Relaxed structures: FeCoPt2

One point defect at a time was put into FeCoPt2: Fe vacancy; Co-on-Fe antisite; B interstitial. The perfect cell has 32 atoms. Its lattice was held, and the atoms relaxed.

FeCoPt2 (I4/mmm), spin-polarized, relaxed in r2SCAN:
{"group": "I4/mmm", "cell": {"a": 3.83, "c": 7.447}, "sites": [["Co", "2b", 0, 0, 0.5], ["Fe", "2a", 0, 0, 0], ["Pt", "4d", 0, 0.5, 0.25]]}

A neutral Fe vacancy in FeCoPt2 (I4/mmm), 32-atom cell, spin-polarized, relaxed in r2SCAN:
{"group": "I4/mmm", "cell": {"a": 7.661, "c": 14.894}, "sites": [["Co", "4d", 0, 0.5, 0.25], ["Co", "4e", 0, 0, 0.248], ["Co", "8h", 0.246, 0.246, 0.5], ["Fe", "2b", 0, 0, 0.5], ["Fe", "4c", 0, 0.5, 0], ["Fe", "8f", 0.25, 0.25, 0.25], ["Pt", "16n", 0, 0.2481, 0.1229], ["Pt", "16n", 0, 0.2496, 0.3738]]}

A neutral Fe vacancy in FeCoPt2 (I4/mmm), 32-atom cell, spin-polarized, relaxed in PBEsol:
{"group": "I4/mmm", "cell": {"a": 7.546, "c": 14.841}, "sites": [["Co", "4d", 0, 0.5, 0.25], ["Co", "4e", 0, 0, 0.2477], ["Co", "8h", 0.2461, 0.2461, 0.5], ["Fe", "2b", 0, 0, 0.5], ["Fe", "4c", 0, 0.5, 0], ["Fe", "8f", 0.25, 0.25, 0.25], ["Pt", "16n", 0, 0.2482, 0.1228], ["Pt", "16n", 0, 0.2498, 0.3741]]}

A neutral Co-on-Fe antisite in FeCoPt2 (I4/mmm), 32-atom cell, spin-polarized, relaxed in r2SCAN:
{"group": "I4/mmm", "cell": {"a": 7.661, "c": 14.894}, "sites": [["Co", "2a", 0, 0, 0], ["Co", "4d", 0, 0.5, 0.25], ["Co", "4e", 0, 0, 0.2504], ["Co", "8h", 0.2483, 0.2483, 0], ["Fe", "2b", 0, 0, 0.5], ["Fe", "4c", 0, 0.5, 0], ["Fe", "8f", 0.25, 0.25, 0.25], ["Pt", "16n", 0, 0.2494, 0.125], ["Pt", "16n", 0, 0.2499, 0.3755]]}

A neutral Co-on-Fe antisite in FeCoPt2 (I4/mmm), 32-atom cell, spin-polarized, relaxed in PBEsol:
{"group": "I4/mmm", "cell": {"a": 7.546, "c": 14.841}, "sites": [["Co", "2a", 0, 0, 0], ["Co", "4d", 0, 0.5, 0.25], ["Co", "4e", 0, 0, 0.2503], ["Co", "8h", 0.2484, 0.2484, 0], ["Fe", "2b", 0, 0, 0.5], ["Fe", "4c", 0, 0.5, 0], ["Fe", "8f", 0.25, 0.25, 0.25], ["Pt", "16n", 0, 0.2495, 0.1249], ["Pt", "16n", 0, 0.2499, 0.3753]]}

A neutral B interstitial in FeCoPt2 (I4/mmm), 32-atom cell, spin-polarized, relaxed in r2SCAN:
{"group": "Immm", "cell": {"a": 7.661, "b": 7.661, "c": 14.894}, "sites": [["B", "2c", 0, 0, 0.5], ["Co", "4g", 0, 0.2508, 0], ["Co", "4h", 0, 0.2631, 0.5], ["Co", "8m", 0.2471, 0.5, 0.2512], ["Fe", "4e", 0.2493, 0.5, 0.5], ["Fe", "4f", 0.2316, 0.5, 0], ["Fe", "8l", 0, 0.2527, 0.2486], ["Pt", "4i", 0, 0, 0.1247], ["Pt", "4i", 0, 0, 0.3649], ["Pt", "4j", 0, 0.5, 0.1269], ["Pt", "4j", 0, 0.5, 0.3737], ["Pt", "16o", 0.2489, 0.249, 0.1246]]}

A neutral B interstitial in FeCoPt2 (I4/mmm), 32-atom cell, spin-polarized, relaxed in PBEsol:
{"group": "Immm", "cell": {"a": 7.546, "b": 7.546, "c": 14.841}, "sites": [["B", "2c", 0, 0, 0.5], ["Co", "4g", 0, 0.2506, 0], ["Co", "4h", 0, 0.2623, 0.5], ["Co", "8m", 0.2451, 0.5, 0.251], ["Fe", "4e", 0.2492, 0, 0], ["Fe", "4f", 0.2343, 0.5, 0], ["Fe", "8l", 0, 0.2547, 0.2492], ["Pt", "4i", 0, 0, 0.1254], ["Pt", "4i", 0, 0, 0.3634], ["Pt", "4j", 0, 0.5, 0.1255], ["Pt", "4j", 0, 0.5, 0.3753], ["Pt", "16o", 0.2487, 0.2492, 0.1253]]}
